LaAuPt2 (Cmcm)

This crystal was derived from LaAuCu2 (Amm2) by relaxing it anew from a structure of space group Cmcm, then replacing Cu by Pt.

r2SCAN: meta-GGA DFT (VASP), gave the structure
PBEsol: plane-wave DFT (GPAW), relaxed for itself
PET-MAD-S 1.6: machine-learned potential, relaxed for itself

Computing times, on virtual CPUs of a shared Intel Xeon server
Method | k-points | One run
r2SCAN (VASP) | 9×9×6 | not given
r2SCAN (GPAW) | 9×9×6 | 74 min on 8 CPUs
PBEsol (GPAW) | 9×9×6 | 22 min on 8 CPUs
PET-MAD-S 1.6 | n/a | under 1 s on 1 CPU
One run is the wall time to compute the 8-atom cell from scratch, at fixed geometry with those k-points, plus any analysis of its bands, orbitals and charges, which differs between methods.

The density of states is a broadened average over interpolated bands, and can be 20% or more from the value at the Fermi level itself.

The crystal is orthorhombic (Cmcm). Its primitive cell in extended XYZ format, in Å:
8
Lattice="2.1399 -5.5226 0 2.1399 5.5226 0 0 0 7.1009" pbc="T T T"
Pt 2.14 -1.255 0.415
Pt 2.14 1.255 6.685
Pt 2.14 1.255 3.966
Pt 2.14 -1.255 3.135
La 2.14 -4.7 1.775
La 2.14 4.7 5.326
Au 2.14 3.082 1.775
Au 2.14 -3.082 5.326

At 0 K, PET-MAD-S 1.6 finds no imaginary vibration in a supercell of 64 atoms.

Method | Formation energy (eV/atom) | Volume per atom (Å³) | Bulk modulus (GPa) | Density of states within 0.4 eV of E_F (states/eV per atom)
r2SCAN | −0.815 | 20.98 | n/a | 0.50
PBEsol | −0.669 | 20.41 | n/a | 0.55
PET-MAD-S 1.6 | −0.809 | 20.92 | 117 | n/a

It has no band gap in r2SCAN.